NiRu3Co4 (C222)

This crystal was derived from IrCo (I41/amd) by replacing 25% of the Ir by Ni in an ordered pattern, then replacing Ir by Ru.

Method
r2SCAN: meta-GGA DFT (our DFT code), gave the structure
HSE06: hybrid DFT (our DFT code), relaxed for itself
PBEsol: plane-wave DFT (our DFT code), relaxed for itself

Computing times, on virtual CPUs of a shared AMD EPYC server
Method | k-points | One run
r2SCAN (our DFT code) | 9×9×7 | 5 min on 1 CPU
PBEsol (our DFT code) | 9×9×7 | 3.4 min on 1 CPU
r2SCAN+rVV10 (our DFT code) | 9×9×7 | 1.7 min on 2 CPUs
HSE06 (our DFT code) | 7×7×6 | 1.8 min on 12 CPUs
RPA@PBEsol (VASP) | n/a | not given
PBEsol+DMFT (w2dynamics) | 8×8×6 | not given
One run is the wall time to compute the 8-atom cell from scratch, at fixed geometry with those k-points, plus any analysis of its bands, orbitals and charges, which differs between methods. The RPA's time for a cell covers about twenty starts of its program, on the primitive cell and several k-meshes, which count as one run. DMFT's k-points and times are for primitive cells, which can have fewer atoms, and one run covers its bands and all the iterations of its loop.

r2SCAN tends to overstate a metal's moments. HSE06 tends to make a metal's bands too wide and its moments too large, so a GGA is often nearer to measurement. Bulk NiRu3Co4 was computed with parallel spins. At its relaxed geometry under PBEsol, the lower of two antiparallel starts ends within 15 meV per magnetic atom, so the true order is left open. That test may not hold for r2SCAN, which finds much larger moments.

Properties
Formation energy (eV/atom): r2SCAN gives 0.161, PBEsol gives 0.135
Spin moment per atom (μB): r2SCAN gives 1.23, HSE06 gives 1.57, PBEsol gives 0.48
Volume per atom (Å³): r2SCAN gives 12.03, PBEsol gives 11.44
Bulk modulus (GPa): PBEsol gives 273

It has no band gap in r2SCAN, and the states at the Fermi level are mainly Co d and Ru d. It has none in HSE06 either. The machine-learned potential PET-OMat-S disagrees on the bulk modulus, giving 176 GPa. Local-orbital PBEsol in the program CP2K has no result, as it didn't converge within the allowed steps. Dynamical mean-field theory (PBEsol+DMFT in w2dynamics; U = 7.3 eV and J = 0.88 eV on Co d; U = 8.5 eV and J = 0.93 eV on Ni d; U = 4.7 eV and J = 0.62 eV on Ru d) describes the paramagnet at 600 K. Such results depend on U and J. The paramagnet is a Fermi liquid. It has a mass enhancement of 1.8 and no large unscreened d moment.

Stability
At 0 K, r2SCAN finds no imaginary vibration at the zone centre. In r2SCAN it is unstable against its elements. The RPA's numerical error is about 5 meV per atom in a crystal with a clear gap and 15 in one without (40 in a magnetic metal), or at times three times that, so it doesn't resolve smaller differences. Its formation energies count from magnetic elements whose own energies can be 0.1 to 0.2 eV per atom off. In RPA@PBEsol (VASP), at the r2SCAN geometry and so with some strain energy, this crystal's formation energy from the elements is 0.140 eV/atom.

Structure
data_NiRu3Co4
_symmetry_space_group_name_H-M 'C222'
_symmetry_Int_Tables_number 21
_cell_length_a 5.115
_cell_length_b 7.344
_cell_length_c 5.124
_cell_angle_alpha 90
_cell_angle_beta 90
_cell_angle_gamma 90
loop_
_atom_site_label
_atom_site_fract_x
_atom_site_fract_y
_atom_site_fract_z
Co1 0.25 0.75 0.2391
Co2 0 0.5 0
Co3 0 0 0.5
Ni1 0 0 0
Ru1 0 0.5 0.5
Ru2 0.25 0.25 0.2529